CaHgGe (P63mc)

CaHgGe was modelled from CaZnGe (P63mc) by replacing Zn by Hg, then relaxing it anew from a structure of space group P63mc.

r2SCAN: meta-GGA DFT (VASP), gave the structure
PBEsol: plane-wave DFT (VASP), relaxed for itself
PET-MAD-S 1.6: machine-learned potential, relaxed for itself
SCAN: meta-GGA DFT (VASP), at the r2SCAN geometry

Computing times, on virtual CPUs of a shared Intel Xeon server
Method | k-points | One run
r2SCAN (VASP) | 10×10×5 | 4.7 min on 1 CPU
PBEsol (VASP) | 10×10×5 | 96 s on 1 CPU
SCAN (VASP) | 10×10×5 | 7.8 min on 1 CPU
HSE06 (VASP) | 10×10×6 | 39 min on 16 CPUs
PET-MAD-S 1.6 | n/a | under 1 s on 1 CPU
One run is the wall time to compute the 6-atom cell from scratch, at fixed geometry with those k-points, plus any analysis of its bands, orbitals and charges, which differs between methods. HSE06 (VASP) takes its exact exchange from every second k-point along each axis.

Optical values are for the mean permittivity over polarisations, from direct transitions, broadened by 0.1 eV or more, and lack excitons, local fields and phonons. They have a k-mesh of their own (16×16×8), which can leave them a few per cent off. Free electrons have Gaussian fillings of 0.2 eV here, and an assumed damping of 0.1 eV. In tests on known metals, the reflectance of orange or red light was typically 5 points off, but up to 30 in coloured ones such as copper and gold. In tests on known crystals, the index and extinction at 193 nm were typically 0.1 off, and at times 0.6. The density of states is a broadened average over interpolated bands, and can be 20% or more from the value at the Fermi level itself.

The crystal is hexagonal (P63mc). Its primitive cell in POSCAR format:
CaHgGe
1.0
4.5976 0 0
-2.2988 3.9816 0
0 0 7.6496
Ca Hg Ge
2 2 2
Direct
0 0 0.995
0 0 0.495
0.3333 0.6667 0.2096
0.6667 0.3333 0.7096
0.3333 0.6667 0.7971
0.6667 0.3333 0.2971

At 0 K, PET-MAD-S 1.6 finds no imaginary vibration in a supercell of 48 atoms.

Property | r2SCAN | PBEsol | PET-MAD-S 1.6 | SCAN
Formation energy (eV/atom) | −0.545 | −0.560 | −0.519 | n/a
Volume per atom (Å³) | 23.34 | 22.61 | 23.32 | n/a
Reflectance at 589 nm (%) | 59.5 | 65.5 | n/a | 62.0
Refractive index at 589 nm | 5.45 | 4.90 | n/a | 4.91
Extinction coefficient at 193 nm | 1.86 | 1.92 | n/a | 1.85
Bulk modulus (GPa) | n/a | n/a | 54 | n/a
Density of states at E_F (states/eV per atom) | 0.06 | 0.11 | n/a | 0.11

It has no band gap in r2SCAN. It has none in HSE06 either.